Relaxed structures: Sn2Si3C2Ge3

Films of Sn2Si3C2Ge3 with (100) faces were cut to different thicknesses. Each has the bulk's composition, and bare surfaces. Indices refer to the conventional cell of the ordered crystal (I-4m2). The in-plane lattice was held at the bulk's, and all atoms relaxed.

Sn2Si3C2Ge3 (I-4m2), relaxed in LDA (CP2K):
{"group": "I-4m2", "cell": {"a": 3.699, "c": 26.18}, "sites": [["C", "4f", 0, 0.5, 0.0318], ["Ge", "2c", 0, 0.5, 0.25], ["Ge", "4f", 0, 0.5, 0.6429], ["Si", "2a", 0, 0, 0], ["Si", "4e", 0, 0, 0.1958], ["Sn", "4e", 0, 0, 0.4219]]}

The (100) surface of Sn2Si3C2Ge3 (I-4m2), 3.7 Å film, relaxed in PBEsol (our DFT code):
20
Lattice="3.7468 0 0 0 26.4544 0 0 0 14.8733" pbc="T T F"
Ge 0 17.959 5.396
Ge 0 7.002 6.232
Ge 0 20.879 6.165
Si 1.873 8.597 6.315
Si 1.873 19.024 6.521
Sn 0 15.633 6.724
C 1.873 14.646 6.935
Sn 1.873 23.296 7.141
Si 1.873 12.89 7.302
C 0 12.186 7.424
C 1.873 25.414 7.45
Si 0 26.117 7.571
Sn 0 10.069 7.733
C 0 1.419 7.938
Sn 1.873 2.406 8.15
Si 0 5.797 8.352
Ge 1.873 20.229 8.642
Si 0 21.824 8.558
Ge 1.873 7.652 8.708
Ge 1.873 4.732 9.478

The (100) surface of Sn2Si3C2Ge3 (I-4m2), 5.6 Å film, relaxed in PBEsol (our DFT code):
30
Lattice="3.7468 0 0 0 26.4544 0 0 0 16.7467" pbc="T T F"
Si 1.873 8.346 6.042
Ge 0 16.966 5.985
Ge 0 22.189 5.976
Sn 1.873 1.734 6.591
C 0 0.695 6.738
C 0 12.915 6.729
Sn 1.873 23.978 6.739
Ge 0 7.082 6.86
Si 1.873 13.305 6.873
Si 1.873 18.068 7.02
Ge 1.873 3.808 8.373
Si 0 5.223 8.373
Ge 1.873 9.006 8.373
Sn 0 11.352 8.373
C 1.873 14.415 8.373
Sn 0 15.651 8.373
Ge 1.873 20.069 8.373
Si 0 21.658 8.373
C 1.873 25.391 8.373
Si 0 26.3 8.373
Si 1.873 18.068 9.727
Ge 0 7.082 9.887
Si 1.873 13.305 9.874
C 0 0.695 10.009
C 0 12.915 10.018
Sn 1.873 23.978 10.008
Sn 1.873 1.734 10.156
Si 1.873 8.346 10.704
Ge 0 16.966 10.762
Ge 0 22.189 10.771

The (100) surface of Sn2Si3C2Ge3 (I-4m2), 7.5 Å film, relaxed in PBEsol (our DFT code):
40
Lattice="3.7468 0 0 0 26.4544 0 0 0 18.62" pbc="T T F"
Sn 1.873 1.696 4.894
Sn 1.873 25.209 5.51
C 0 0.468 5.749
Si 1.873 9.02 6.241
Ge 0 7.57 6.353
Si 0 5.219 6.548
Ge 0 19.484 6.5
Ge 1.873 3.799 6.635
Ge 0 16.757 6.942
Si 0 0.164 7.593
Si 1.873 18.171 7.748
C 1.873 25.778 7.68
C 0 13.153 7.896
Si 1.873 13.633 8.046
Ge 1.873 9.43 8.623
Ge 0 6.204 8.769
Si 0 20.506 8.845
C 0 1.428 9.025
Sn 1.873 2.614 9.043
Sn 0 11.331 9.157
Sn 1.873 24.558 9.463
C 1.873 14.655 9.595
Sn 0 15.842 9.577
Si 1.873 7.279 9.775
Ge 1.873 19.431 9.851
Ge 0 22.657 9.997
Si 0 0.405 10.574
C 1.873 26.38 10.724
Si 0 4.944 10.872
C 0 12.551 10.94
Si 1.873 13.392 11.028
Ge 1.873 3.53 11.678
Ge 0 17.026 11.985
Ge 1.873 6.257 12.12
Si 1.873 18.446 12.072
Ge 1.873 20.797 12.267
Si 0 22.247 12.379
C 1.873 13.696 12.872
Sn 0 11.982 13.11
Sn 0 14.924 13.726

The (100) surface of Sn2Si3C2Ge3 (I-4m2), 7.5 Å film, relaxed in LDA (CP2K):
40
Lattice="3.6993 0 0 0 26.1795 0 0 0 18.62" pbc="T T F"
Sn 1.85 1.702 4.986
Sn 1.85 24.94 5.56
C 0 0.509 5.815
Si 1.85 8.906 6.33
Ge 0 7.483 6.386
Ge 0 19.297 6.523
Si 0 5.166 6.611
Ge 1.85 3.766 6.706
Ge 0 16.579 6.952
Si 0 0.164 7.628
Si 1.85 17.976 7.748
C 1.85 25.499 7.704
C 0 12.95 7.876
Si 1.85 13.458 8.027
Ge 1.85 9.391 8.671
Ge 0 6.142 8.817
Si 0 20.339 8.85
C 0 1.399 9.064
Sn 1.85 2.579 9.065
Sn 0 11.189 9.167
Sn 1.85 24.278 9.453
C 1.85 14.489 9.556
Sn 0 15.669 9.555
Si 1.85 7.249 9.77
Ge 1.85 19.231 9.803
Ge 0 22.481 9.949
Si 0 0.369 10.593
C 1.85 26.039 10.744
Si 0 4.886 10.872
C 0 12.409 10.916
Si 1.85 13.254 10.992
Ge 1.85 3.489 11.668
Ge 0 16.856 11.914
Si 1.85 18.256 12.009
Ge 1.85 6.207 12.097
Ge 1.85 20.573 12.234
Si 0 21.996 12.29
C 1.85 13.599 12.805
Sn 0 11.85 13.06
Sn 0 14.792 13.634
